Relaxed structures: Zr4N4BrClI2

The Cl and I atoms of Zr4N4BrClI2 were arranged in different patterns on the sites that they share. All patterns used one cell of 24 atoms with 6 of these sites, and the atoms and the lattice relaxed.

Zr4N4BrClI2 (C2), relaxed in HSE06+D3 (VASP):
{"group": "C2", "cell": {"a": 7.261, "b": 18.96, "c": 5.466, "beta": 131.57}, "sites": [["Br", "2a", 0, 0.3554, 0], ["Cl", "2b", 0, 0.0533, 0.5], ["I", "2a", 0, 0.8685, 0], ["I", "2b", 0, 0.5311, 0.5], ["N", "2a", 0, 0.1854, 0], ["N", "2a", 0, 0.687, 0], ["N", "2b", 0, 0.2151, 0.5], ["N", "2b", 0, 0.7122, 0.5], ["Zr", "4c", 0.2475, 0.1538, 0.5011], ["Zr", "4c", 0.2498, 0.246, 0.0024]]}

Zr4N4BrClI2 (C2), relaxed in rev-vdW-DF2 (VASP):
{"group": "C2", "cell": {"a": 7.3, "b": 18.503, "c": 5.494, "beta": 131.54}, "sites": [["Br", "2b", 0, 0.3599, 0.5], ["Cl", "2a", 0, 0.049, 0], ["I", "2a", 0, 0.527, 0], ["I", "2b", 0, 0.8727, 0.5], ["N", "2a", 0, 0.2161, 0], ["N", "2a", 0, 0.713, 0], ["N", "2b", 0, 0.1844, 0.5], ["N", "2b", 0, 0.6861, 0.5], ["Zr", "4c", 0.2475, 0.1525, 0.001], ["Zr", "4c", 0.2498, 0.2472, 0.5024]]}

Zr4N4BrClI2 (C2), relaxed in r2SCAN+D3(BJ) (VASP):
{"group": "C2", "cell": {"a": 7.297, "b": 18.545, "c": 5.483, "beta": 131.62}, "sites": [["Br", "2a", 0, 0.3594, 0], ["Cl", "2b", 0, 0.0494, 0.5], ["I", "2a", 0, 0.8724, 0], ["I", "2b", 0, 0.5273, 0.5], ["N", "2a", 0, 0.185, 0], ["N", "2a", 0, 0.6866, 0], ["N", "2b", 0, 0.2155, 0.5], ["N", "2b", 0, 0.7126, 0.5], ["Zr", "4c", 0.2475, 0.1524, 0.5011], ["Zr", "4c", 0.2498, 0.2473, 0.0024]]}

Zr4N4BrClI2 (Aem2), relaxed in rev-vdW-DF2 (VASP):
{"group": "Aem2", "cell": {"a": 7.297, "b": 8.239, "c": 18.454}, "sites": [["Br", "4c", 0.2464, 0.25, 0.1398], ["Cl", "4b", 0.5, 0, 0.4514], ["I", "4a", 0, 0, 0.4731], ["I", "4c", 0.2534, 0.25, 0.6269], ["N", "4a", 0, 0, 0.287], ["N", "4b", 0.5, 0, 0.2835], ["N", "4c", 0.251, 0.25, 0.3158], ["N", "4c", 0.2518, 0.25, 0.8142], ["Zr", "4c", 0.001, 0.25, 0.2538], ["Zr", "4c", 0.4982, 0.25, 0.2518], ["Zr", "8d", 0.2535, 0.0005, 0.8475]]}

Zr4N4BrClI2 (Aem2), relaxed in r2SCAN+D3(BJ) (VASP):
{"group": "Aem2", "cell": {"a": 7.294, "b": 8.212, "c": 18.495}, "sites": [["Br", "4c", 0.2462, 0.25, 0.1403], ["Cl", "4b", 0.5, 0, 0.451], ["I", "4a", 0, 0, 0.4729], ["I", "4c", 0.2535, 0.25, 0.6272], ["N", "4a", 0, 0, 0.2875], ["N", "4b", 0.5, 0, 0.284], ["N", "4c", 0.251, 0.25, 0.3153], ["N", "4c", 0.2518, 0.25, 0.8137], ["Zr", "4c", 0.0011, 0.25, 0.2537], ["Zr", "4c", 0.4981, 0.25, 0.2516], ["Zr", "8d", 0.2535, 0.0005, 0.8476]]}

Zr4N4BrClI2 (Ama2), relaxed in rev-vdW-DF2 (VASP):
{"group": "Ama2", "cell": {"a": 7.313, "b": 8.217, "c": 18.269}, "sites": [["Br", "4b", 0.25, 0.2277, 0.1384], ["Cl", "4a", 0, 0, 0.4537], ["I", "4a", 0, 0, 0.974], ["I", "4b", 0.25, 0.2165, 0.6254], ["N", "4a", 0, 0, 0.2852], ["N", "4a", 0, 0, 0.7857], ["N", "4b", 0.25, 0.2493, 0.3155], ["N", "4b", 0.25, 0.2511, 0.8139], ["Zr", "4b", 0.25, 0.0002, 0.8477], ["Zr", "4b", 0.25, 0.4992, 0.8486], ["Zr", "8c", 0.0014, 0.2497, 0.2521]]}

Zr4N4BrClI2 (Ama2), relaxed in r2SCAN+D3(BJ) (VASP):
{"group": "Ama2", "cell": {"a": 7.31, "b": 8.188, "c": 18.309}, "sites": [["Br", "4b", 0.25, 0.2254, 0.1389], ["Cl", "4a", 0, 0, 0.4533], ["I", "4a", 0, 0, 0.9738], ["I", "4b", 0.25, 0.2151, 0.6257], ["N", "4a", 0, 0, 0.2856], ["N", "4a", 0, 0, 0.7863], ["N", "4b", 0.25, 0.2494, 0.315], ["N", "4b", 0.25, 0.2511, 0.8133], ["Zr", "4b", 0.25, 0.0003, 0.8478], ["Zr", "4b", 0.25, 0.4992, 0.8486], ["Zr", "8c", 0.0014, 0.2497, 0.252]]}
